Relaxed structures: CuAsS

Superlattices of CuAsS and CuAsSe were built with (010) interfaces. Each has n planes of S and then n of Se, and n was varied. Each stands free: its atoms and lattice relaxed, so the two kinds of layer share one in-plane lattice. The two pure crystals are given unstrained, in the same structure.

Cu2As2SeS (Pmc21), 1 + 1 superlattice, relaxed in PBEsol (VASP):
{"group": "Pmc2_1", "cell": {"a": 3.842, "b": 5.452, "c": 11.437}, "sites": [["As", "2a", 0, 0.4007, 0.9783], ["As", "2b", 0.5, 0.1095, 0.0123], ["Cu", "2a", 0, 0.2992, 0.3287], ["Cu", "2b", 0.5, 0.1533, 0.6753], ["S", "2b", 0.5, 0.0856, 0.3348], ["Se", "2a", 0, 0.4123, 0.6706]]}

Cu2As2SeS (P21/c), 2 + 2 superlattice, relaxed in PBEsol (VASP):
{"group": "P2_1/c", "cell": {"a": 7.691, "b": 5.446, "c": 11.442, "beta": 90.19}, "sites": [["As", "4e", 0.1229, 0.6505, 0.014], ["As", "4e", 0.3727, 0.141, 0.4807], ["Cu", "4e", 0.1136, 0.5824, 0.6761], ["Cu", "4e", 0.3613, 0.0634, 0.8298], ["S", "4e", 0.1203, 0.6663, 0.3329], ["Se", "4e", 0.3728, 0.1593, 0.1693]]}

CuAsSe (Pnma), relaxed in r2SCAN (VASP):
{"group": "Pnma", "cell": {"a": 11.741, "b": 3.935, "c": 5.57}, "sites": [["As", "4c", 0.0156, 0.25, 0.3599], ["Cu", "4c", 0.1682, 0.25, 0.0873], ["Se", "4c", 0.1669, 0.75, 0.8421]]}

CuAsSe (Pnma), relaxed in PBEsol (VASP):
{"group": "Pnma", "cell": {"a": 11.639, "b": 3.946, "c": 5.51}, "sites": [["As", "4c", 0.0177, 0.25, 0.3613], ["Cu", "4c", 0.1701, 0.25, 0.0833], ["Se", "4c", 0.1673, 0.75, 0.8451]]}
